Relaxed structures: In5Al2As4P3

Shear strain was applied to In5Al2As4P3 between [1-100] and [0001]. The strain is the decrease of the right angle between them, in hundredths of a radian. Indices refer to the conventional cell of the ordered crystal (R3m). Only the atoms relaxed in the strained cells.

In5Al2As4P3 (R3m), relaxed in HSE06 (our DFT code):
{"group": "R3m", "cell": {"a": 4.167, "c": 71.621}, "sites": [["Al", "3a", 0, 0, 0.4665], ["Al", "3a", 0, 0, 0.8899], ["As", "3a", 0, 0, 0.0011], ["As", "3a", 0, 0, 0.2842], ["As", "3a", 0, 0, 0.4323], ["As", "3a", 0, 0, 0.567], ["In", "3a", 0, 0, 0.0379], ["In", "3a", 0, 0, 0.1783], ["In", "3a", 0, 0, 0.3209], ["In", "3a", 0, 0, 0.604], ["In", "3a", 0, 0, 0.7521], ["P", "3a", 0, 0, 0.1424], ["P", "3a", 0, 0, 0.7165], ["P", "3a", 0, 0, 0.8569]]}

In5Al2As4P3 (R3m), relaxed in LDA (CP2K):
{"group": "R3m", "cell": {"a": 4.127, "c": 70.887}, "sites": [["Al", "3a", 0, 0, 0.4666], ["Al", "3a", 0, 0, 0.89], ["As", "3a", 0, 0, 0.0011], ["As", "3a", 0, 0, 0.2842], ["As", "3a", 0, 0, 0.4323], ["As", "3a", 0, 0, 0.5669], ["In", "3a", 0, 0, 0.0379], ["In", "3a", 0, 0, 0.1782], ["In", "3a", 0, 0, 0.3209], ["In", "3a", 0, 0, 0.6039], ["In", "3a", 0, 0, 0.7521], ["P", "3a", 0, 0, 0.1423], ["P", "3a", 0, 0, 0.7165], ["P", "3a", 0, 0, 0.8569]]}

In5Al2As4P3 (R3m), +2.25% shear strain between [1-100] and [0001], relaxed in HSE06 (our DFT code):
{"group": "Cm", "cell": {"a": 7.217, "b": 4.167, "c": 23.942, "beta": 94.48}, "sites": [["Al", "2a", 0.3879, 0.5, 0.6698], ["Al", "2a", 0.467, 0, 0.3994], ["As", "2a", 0.0004, 0, 0.0034], ["As", "2a", 0.0638, 0.5, 0.7011], ["As", "2a", 0.2817, 0, 0.8526], ["As", "2a", 0.433, 0, 0.2968], ["In", "2a", 0.0407, 0, 0.1137], ["In", "2a", 0.1036, 0.5, 0.8119], ["In", "2a", 0.1792, 0, 0.5348], ["In", "2a", 0.2549, 0.5, 0.2563], ["In", "2a", 0.3223, 0, 0.9627], ["P", "2a", 0.142, 0, 0.4272], ["P", "2a", 0.2175, 0.5, 0.1496], ["P", "2a", 0.3561, 0.5, 0.5708]]}

In5Al2As4P3 (R3m), +2.25% shear strain between [1-100] and [0001], relaxed in PBEsol (our DFT code):
{"group": "Cm", "cell": {"a": 7.196, "b": 4.154, "c": 23.852, "beta": 94.48}, "sites": [["Al", "2a", 0.388, 0.5, 0.6699], ["Al", "2a", 0.4672, 0, 0.3997], ["As", "2a", 0.0004, 0, 0.0035], ["As", "2a", 0.0637, 0.5, 0.7009], ["As", "2a", 0.2817, 0, 0.8526], ["As", "2a", 0.4327, 0, 0.2969], ["In", "2a", 0.0407, 0, 0.1138], ["In", "2a", 0.1036, 0.5, 0.8118], ["In", "2a", 0.1793, 0, 0.5347], ["In", "2a", 0.2546, 0.5, 0.2562], ["In", "2a", 0.3223, 0, 0.9627], ["P", "2a", 0.142, 0, 0.427], ["P", "2a", 0.2175, 0.5, 0.1496], ["P", "2a", 0.3561, 0.5, 0.5707]]}

In5Al2As4P3 (R3m), +2.25% shear strain between [1-100] and [0001], relaxed in r2SCAN (our DFT code):
{"group": "Cm", "cell": {"a": 7.218, "b": 4.167, "c": 23.951, "beta": 94.47}, "sites": [["Al", "2a", 0.3877, 0.5, 0.6699], ["Al", "2a", 0.467, 0, 0.3994], ["As", "2a", 0.0004, 0, 0.0033], ["As", "2a", 0.0635, 0.5, 0.701], ["As", "2a", 0.2815, 0, 0.8526], ["As", "2a", 0.4333, 0, 0.297], ["In", "2a", 0.0408, 0, 0.1136], ["In", "2a", 0.1033, 0.5, 0.8118], ["In", "2a", 0.1792, 0, 0.5347], ["In", "2a", 0.2551, 0.5, 0.2563], ["In", "2a", 0.3222, 0, 0.9627], ["P", "2a", 0.142, 0, 0.4271], ["P", "2a", 0.2177, 0.5, 0.1496], ["P", "2a", 0.3562, 0.5, 0.571]]}

In5Al2As4P3 (R3m), +4.5% shear strain between [1-100] and [0001], relaxed in HSE06 (our DFT code):
{"group": "Cm", "cell": {"a": 7.218, "b": 4.167, "c": 23.893, "beta": 93.2}, "sites": [["Al", "2a", 0.3858, 0.5, 0.6698], ["Al", "2a", 0.4674, 0, 0.3994], ["As", "2a", 0.0605, 0.5, 0.7011], ["As", "2a", 0.2793, 0, 0.8527], ["As", "2a", 0.4337, 0, 0.2968], ["As", "2a", 0.4997, 0.5, 0.0034], ["In", "2a", 0.0435, 0, 0.1137], ["In", "2a", 0.1032, 0.5, 0.8119], ["In", "2a", 0.1801, 0, 0.5347], ["In", "2a", 0.2577, 0.5, 0.2563], ["In", "2a", 0.3237, 0, 0.9627], ["P", "2a", 0.1416, 0, 0.4272], ["P", "2a", 0.2185, 0.5, 0.1496], ["P", "2a", 0.3552, 0.5, 0.5708]]}

In5Al2As4P3 (R3m), +4.5% shear strain between [1-100] and [0001], relaxed in PBEsol (our DFT code):
{"group": "Cm", "cell": {"a": 7.197, "b": 4.154, "c": 23.803, "beta": 93.2}, "sites": [["Al", "2a", 0.3854, 0.5, 0.6699], ["Al", "2a", 0.4679, 0, 0.3997], ["As", "2a", 0.0598, 0.5, 0.7009], ["As", "2a", 0.279, 0, 0.8527], ["As", "2a", 0.4337, 0, 0.2969], ["As", "2a", 0.4997, 0.5, 0.0035], ["In", "2a", 0.0442, 0, 0.1138], ["In", "2a", 0.1029, 0.5, 0.8117], ["In", "2a", 0.18, 0, 0.5346], ["In", "2a", 0.2578, 0.5, 0.2562], ["In", "2a", 0.3238, 0, 0.9627], ["P", "2a", 0.1418, 0, 0.427], ["P", "2a", 0.219, 0.5, 0.1496], ["P", "2a", 0.355, 0.5, 0.5707]]}

In5Al2As4P3 (R3m), +4.5% shear strain between [1-100] and [0001], relaxed in r2SCAN (our DFT code):
{"group": "Cm", "cell": {"a": 7.219, "b": 4.167, "c": 23.902, "beta": 93.19}, "sites": [["Al", "2a", 0.3854, 0.5, 0.6699], ["Al", "2a", 0.4676, 0, 0.3994], ["As", "2a", 0.06, 0.5, 0.701], ["As", "2a", 0.2788, 0, 0.8527], ["As", "2a", 0.4343, 0, 0.297], ["As", "2a", 0.4996, 0.5, 0.0034], ["In", "2a", 0.0438, 0, 0.1135], ["In", "2a", 0.1027, 0.5, 0.8118], ["In", "2a", 0.1801, 0, 0.5347], ["In", "2a", 0.2583, 0.5, 0.2563], ["In", "2a", 0.3236, 0, 0.9626], ["P", "2a", 0.1417, 0, 0.4271], ["P", "2a", 0.2188, 0.5, 0.1496], ["P", "2a", 0.3553, 0.5, 0.571]]}

In5Al2As4P3 (R3m), +6.75% shear strain between [1-100] and [0001], relaxed in HSE06 (our DFT code):
{"group": "Cm", "cell": {"a": 7.221, "b": 4.167, "c": 23.846, "beta": 91.91}, "sites": [["Al", "2a", 0.3837, 0.5, 0.6698], ["Al", "2a", 0.4679, 0, 0.3994], ["As", "2a", 0.0571, 0.5, 0.7011], ["As", "2a", 0.2769, 0, 0.8527], ["As", "2a", 0.4344, 0, 0.2968], ["As", "2a", 0.4991, 0.5, 0.0034], ["In", "2a", 0.0463, 0, 0.1136], ["In", "2a", 0.1029, 0.5, 0.8118], ["In", "2a", 0.181, 0, 0.5347], ["In", "2a", 0.2605, 0.5, 0.2562], ["In", "2a", 0.3252, 0, 0.9627], ["P", "2a", 0.1411, 0, 0.4272], ["P", "2a", 0.2194, 0.5, 0.1496], ["P", "2a", 0.3544, 0.5, 0.5708]]}

In5Al2As4P3 (R3m), +6.75% shear strain between [1-100] and [0001], relaxed in PBEsol (our DFT code):
{"group": "Cm", "cell": {"a": 7.2, "b": 4.154, "c": 23.757, "beta": 91.92}, "sites": [["Al", "2a", 0.3831, 0.5, 0.6699], ["Al", "2a", 0.4685, 0, 0.3997], ["As", "2a", 0.0561, 0.5, 0.701], ["As", "2a", 0.2763, 0, 0.8528], ["As", "2a", 0.4345, 0, 0.2969], ["As", "2a", 0.4991, 0.5, 0.0036], ["In", "2a", 0.0473, 0, 0.1137], ["In", "2a", 0.1024, 0.5, 0.8117], ["In", "2a", 0.181, 0, 0.5346], ["In", "2a", 0.2608, 0.5, 0.2562], ["In", "2a", 0.3254, 0, 0.9627], ["P", "2a", 0.1413, 0, 0.427], ["P", "2a", 0.2202, 0.5, 0.1496], ["P", "2a", 0.3541, 0.5, 0.5707]]}

In5Al2As4P3 (R3m), +6.75% shear strain between [1-100] and [0001], relaxed in r2SCAN (our DFT code):
{"group": "Cm", "cell": {"a": 7.222, "b": 4.167, "c": 23.855, "beta": 91.91}, "sites": [["Al", "2a", 0.3831, 0.5, 0.6699], ["Al", "2a", 0.468, 0, 0.3994], ["As", "2a", 0.0564, 0.5, 0.701], ["As", "2a", 0.2761, 0, 0.8527], ["As", "2a", 0.4353, 0, 0.297], ["As", "2a", 0.4989, 0.5, 0.0034], ["In", "2a", 0.0468, 0, 0.1135], ["In", "2a", 0.1021, 0.5, 0.8118], ["In", "2a", 0.1811, 0, 0.5347], ["In", "2a", 0.2614, 0.5, 0.2562], ["In", "2a", 0.3251, 0, 0.9626], ["P", "2a", 0.1412, 0, 0.4271], ["P", "2a", 0.2199, 0.5, 0.1496], ["P", "2a", 0.3545, 0.5, 0.571]]}

In5Al2As4P3 (R3m), +6.75% shear strain between [1-100] and [0001], relaxed in LDA (CP2K):
{"group": "Cm", "cell": {"a": 7.152, "b": 4.127, "c": 23.603, "beta": 91.92}, "sites": [["Al", "2a", 0.3833, 0.5, 0.67], ["Al", "2a", 0.4683, 0, 0.3997], ["As", "2a", 0.0565, 0.5, 0.7009], ["As", "2a", 0.2762, 0, 0.8527], ["As", "2a", 0.4345, 0, 0.297], ["As", "2a", 0.4991, 0.5, 0.0035], ["In", "2a", 0.047, 0, 0.1137], ["In", "2a", 0.1024, 0.5, 0.8116], ["In", "2a", 0.1812, 0, 0.5346], ["In", "2a", 0.2608, 0.5, 0.2562], ["In", "2a", 0.3253, 0, 0.9626], ["P", "2a", 0.1412, 0, 0.427], ["P", "2a", 0.2199, 0.5, 0.1496], ["P", "2a", 0.3544, 0.5, 0.5708]]}
